Relaxed structures: Ru2Rh2NiAl5

Films of Ru2Rh2NiAl5 with (110) faces were cut to different thicknesses. Each has the bulk's composition, and bare surfaces. The in-plane lattice was held at the bulk's, and all atoms relaxed.

Ru2Rh2NiAl5 (P4mm), relaxed in PBEsol:
{"group": "P4mm", "cell": {"a": 2.971, "c": 14.59}, "sites": [["Al", "1a", 0, 0, 0.1999], ["Al", "1a", 0, 0, 0.3977], ["Al", "1a", 0, 0, 0.6059], ["Al", "1a", 0, 0, 0.8028], ["Al", "1a", 0, 0, 0.9941], ["Ni", "1b", 0.5, 0.5, 0.9006], ["Rh", "1b", 0.5, 0.5, 0.0927], ["Rh", "1b", 0.5, 0.5, 0.502], ["Ru", "1b", 0.5, 0.5, 0.2977], ["Ru", "1b", 0.5, 0.5, 0.7067]]}

The (110) surface of Ru2Rh2NiAl5 (P4mm), 4.2 Å film, relaxed in r2SCAN:
20
Lattice="14.6022 0 0 0 4.2117 0 0 0 15.101" pbc="T T F"
Ru 4.277 0 6.494
Rh 7.272 0 6.539
Ru 10.259 0 6.497
Rh 13.255 0 6.521
Al 0.046 2.106 6.501
Al 2.874 2.106 6.508
Al 5.761 2.106 6.545
Al 11.736 2.106 6.543
Ni 1.451 0 6.61
Al 8.779 2.106 6.55
Ni 1.451 2.106 8.491
Al 0.046 0 8.6
Al 2.874 0 8.593
Al 5.761 0 8.556
Al 8.779 0 8.551
Al 11.736 0 8.558
Ru 4.277 2.106 8.607
Rh 7.272 2.106 8.562
Ru 10.259 2.106 8.604
Rh 13.255 2.106 8.58

The (110) surface of Ru2Rh2NiAl5 (P4mm), 4.2 Å film, relaxed in PBEsol:
20
Lattice="14.5897 0 0 0 4.2018 0 0 0 15.101" pbc="T T F"
Ru 4.281 0 6.519
Ru 10.246 0 6.527
Rh 13.232 0 6.538
Al 0.041 2.101 6.478
Al 2.877 2.101 6.471
Al 5.769 2.101 6.507
Al 8.762 2.101 6.506
Al 11.724 2.101 6.501
Ni 1.455 0 6.632
Rh 7.267 0 6.551
Ni 1.455 2.101 8.469
Rh 7.267 2.101 8.55
Al 0.041 0 8.623
Al 2.877 0 8.63
Al 5.769 0 8.594
Al 8.762 0 8.595
Al 11.724 0 8.6
Ru 4.281 2.101 8.582
Ru 10.246 2.101 8.574
Rh 13.232 2.101 8.563

The (110) surface of Ru2Rh2NiAl5 (P4mm), 6.3 Å film, relaxed in r2SCAN:
30
Lattice="14.6022 0 0 0 4.2117 0 0 0 17.202" pbc="T T F"
Ru 4.275 0 6.506
Ru 10.255 0 6.503
Al 0.078 2.106 6.48
Al 2.867 2.106 6.491
Al 5.767 2.106 6.505
Al 8.779 2.106 6.516
Al 11.706 2.106 6.5
Rh 7.271 0 6.578
Rh 13.252 0 6.576
Ni 1.457 0 6.665
Al 0.054 0 8.601
Al 2.913 0 8.601
Al 5.754 0 8.601
Al 8.803 0 8.601
Al 11.681 0 8.601
Ni 1.454 2.106 8.601
Ru 4.298 2.106 8.601
Rh 7.273 2.106 8.601
Ru 10.25 2.106 8.601
Rh 13.234 2.106 8.601
Ni 1.457 0 10.537
Rh 7.271 0 10.624
Rh 13.252 0 10.626
Ru 4.275 0 10.696
Ru 10.255 0 10.699
Al 0.078 2.106 10.722
Al 2.867 2.106 10.711
Al 5.767 2.106 10.697
Al 8.779 2.106 10.686
Al 11.706 2.106 10.702

The (110) surface of Ru2Rh2NiAl5 (P4mm), 6.3 Å film, relaxed in PBEsol:
30
Lattice="14.5897 0 0 0 4.2018 0 0 0 17.202" pbc="T T F"
Ru 4.274 0 6.523
Ru 10.245 0 6.528
Al 0.073 2.101 6.469
Al 2.867 2.101 6.482
Al 5.764 2.101 6.494
Al 8.768 2.101 6.504
Al 11.701 2.101 6.488
Rh 7.264 0 6.584
Rh 13.236 0 6.582
Ni 1.457 0 6.661
Al 0.057 0 8.601
Al 2.899 0 8.601
Al 5.756 0 8.601
Al 8.783 0 8.601
Al 11.687 0 8.601
Ni 1.451 2.101 8.601
Ru 4.297 2.101 8.601
Rh 7.267 2.101 8.601
Ru 10.241 2.101 8.601
Rh 13.225 2.101 8.601
Ni 1.457 0 10.541
Rh 7.264 0 10.618
Rh 13.236 0 10.62
Ru 4.274 0 10.679
Ru 10.245 0 10.674
Al 0.073 2.101 10.733
Al 2.867 2.101 10.72
Al 5.764 2.101 10.708
Al 8.768 2.101 10.698
Al 11.701 2.101 10.714

The (110) surface of Ru2Rh2NiAl5 (P4mm), 8.4 Å film, relaxed in r2SCAN:
40
Lattice="14.6022 0 0 0 4.2117 0 0 0 19.303" pbc="T T F"
Ru 4.269 0 6.478
Ru 10.253 0 6.47
Al 0.08 2.106 6.497
Al 2.854 2.106 6.503
Al 5.774 2.106 6.508
Al 8.774 2.106 6.514
Al 11.712 2.106 6.496
Rh 7.268 0 6.571
Rh 13.262 0 6.579
Ni 1.451 0 6.656
Al 0.069 0 8.596
Al 2.912 0 8.582
Al 5.748 0 8.571
Al 8.811 0 8.571
Al 11.669 0 8.565
Ru 4.297 2.106 8.615
Rh 7.275 2.106 8.642
Ru 10.251 2.106 8.615
Rh 13.234 2.106 8.638
Ni 1.458 2.106 8.669
Ni 1.458 0 10.634
Ru 4.297 0 10.688
Rh 7.275 0 10.661
Ru 10.251 0 10.688
Rh 13.234 0 10.665
Al 0.069 2.106 10.707
Al 2.912 2.106 10.721
Al 5.748 2.106 10.732
Al 8.811 2.106 10.732
Al 11.669 2.106 10.738
Ni 1.451 2.106 12.647
Rh 7.268 2.106 12.732
Rh 13.262 2.106 12.724
Al 0.08 0 12.807
Al 2.854 0 12.8
Al 5.774 0 12.795
Al 8.774 0 12.789
Al 11.712 0 12.807
Ru 4.269 2.106 12.825
Ru 10.253 2.106 12.833

The (110) surface of Ru2Rh2NiAl5 (P4mm), 8.4 Å film, relaxed in PBEsol:
40
Lattice="14.5897 0 0 0 4.2018 0 0 0 19.303" pbc="T T F"
Ru 4.267 0 6.507
Ru 10.244 0 6.505
Al 0.073 2.101 6.48
Al 2.853 2.101 6.489
Al 5.771 2.101 6.493
Al 8.764 2.101 6.499
Al 11.708 2.101 6.482
Rh 7.264 0 6.584
Rh 13.245 0 6.59
Ni 1.451 0 6.657
Al 0.069 0 8.602
Al 2.898 0 8.597
Al 5.752 0 8.585
Al 8.791 0 8.588
Al 11.673 0 8.583
Ru 4.294 2.101 8.615
Rh 7.268 2.101 8.638
Ru 10.242 2.101 8.616
Rh 13.225 2.101 8.635
Ni 1.454 2.101 8.659
Ni 1.454 0 10.644
Ru 4.294 0 10.688
Rh 7.268 0 10.665
Ru 10.242 0 10.687
Rh 13.225 0 10.668
Al 0.069 2.101 10.701
Al 2.898 2.101 10.706
Al 5.752 2.101 10.718
Al 8.791 2.101 10.715
Al 11.673 2.101 10.72
Ni 1.451 2.101 12.646
Rh 7.264 2.101 12.719
Rh 13.245 2.101 12.713
Al 0.073 0 12.823
Al 2.853 0 12.814
Al 5.771 0 12.81
Al 8.764 0 12.804
Al 11.708 0 12.821
Ru 4.267 2.101 12.796
Ru 10.244 2.101 12.798
